Relaxed structures: LiVOS

Films of LiVOS with (11-20) faces were cut to different thicknesses. Each has the bulk's composition, and bare surfaces. The in-plane lattice was held at the bulk's, and all atoms relaxed.

The (11-20) surface of LiVOS (R3m), 4.4 Å film, relaxed in PBEsol (Quantum ESPRESSO) (doubtful: the cells may differ in a second way, such as a distortion that only some of them made, so their differences needn't come from the stated change):
12
Lattice="6.0715 0.0008 0 -1.437 4.909 0 0 0 15.9551" pbc="T T F"
Li 5.697 1.233 6.009
S 3.086 4.047 5.99
O 1.343 1.482 6.583
V 2.831 0.446 6.825
S 4.249 1.76 7.978
V 2.128 2.539 7.978
O 0.616 4.104 7.978
Li 4.726 4.187 7.978
V 2.831 0.446 9.13
O 1.343 1.482 9.372
Li 5.697 1.233 9.946
S 3.086 4.047 9.965

The (11-20) surface of LiVOS (R3m), 5.9 Å film, relaxed in PBEsol (Quantum ESPRESSO) (doubtful: the cells may differ in a second way, such as a distortion that only some of them made, so their differences needn't come from the stated change):
16
Lattice="6.0715 0.0008 0 -1.437 4.909 0 0 0 17.4327" pbc="T T F"
Li 5.681 1.036 5.867
S 2.819 3.887 5.875
O 1.305 1.223 6.654
V 2.756 0.225 6.93
S 4.218 1.573 7.895
Li 0.431 0.224 8.129
V 2.217 2.652 8.085
O 0.548 3.911 8.076
V 2.935 0.198 9.347
Li -0.287 2.678 9.303
O 1.266 1.456 9.356
S 3.5 4.027 9.538
V 2.037 2.679 10.502
O 0.587 3.678 10.778
S 3.538 1.432 11.558
Li 4.962 3.49 11.565

The (11-20) surface of LiVOS (R3m), 7.4 Å film, relaxed in PBEsol (Quantum ESPRESSO) (doubtful: the cells may differ in a second way, such as a distortion that only some of them made, so their differences needn't come from the stated change):
20
Lattice="6.0715 0.0008 0 -1.437 4.909 0 0 0 18.9102" pbc="T T F"
S 2.336 3.529 5.616
Li 0.19 2.246 5.859
O 1.16 1.007 6.729
V 2.685 0.06 6.876
S 4.26 1.387 7.714
V 2.169 2.219 7.988
Li 0.266 0.06 8.087
O 0.685 3.848 8.149
V 3.007 0.358 9.455
O 1.188 1.369 9.455
Li -0.27 2.682 9.455
S 3.335 3.706 9.455
Li 0.266 0.06 10.824
O 0.685 3.848 10.761
V 2.169 2.219 10.922
S 4.26 1.387 11.197
V 2.685 0.06 12.034
O 1.16 1.007 12.181
Li 0.19 2.246 13.051
S 2.336 3.529 13.294

The (11-20) surface of LiVOS (R3m), 8.9 Å film, relaxed in PBEsol (Quantum ESPRESSO) (doubtful: the cells may differ in a second way, such as a distortion that only some of them made, so their differences needn't come from the stated change):
24
Lattice="6.0715 0.0008 0 -1.437 4.909 0 0 0 20.3878" pbc="T T F"
S 2.283 3.454 5.592
Li 0.097 2.206 5.869
O 1.131 0.996 6.702
V 1.2 4.907 6.822
S 4.199 1.371 7.589
V 2.157 2.219 7.913
Li 0.26 0.044 8.053
O 0.552 3.802 8.142
V 2.973 0.254 9.212
S 3.385 3.714 9.357
O 1.37 1.382 9.458
Li -0.189 2.653 9.51
Li 0.529 0.199 10.877
O 0.652 3.836 10.93
S 4.104 1.26 11.031
V 2.255 2.709 11.176
O 1.271 1.347 12.246
Li -0.459 2.499 12.335
V 1.438 4.673 12.475
S 3.48 3.826 12.798
V 1.919 2.452 13.565
O 0.412 3.45 13.686
Li -0.622 4.661 14.518
S 3.002 0.999 14.795
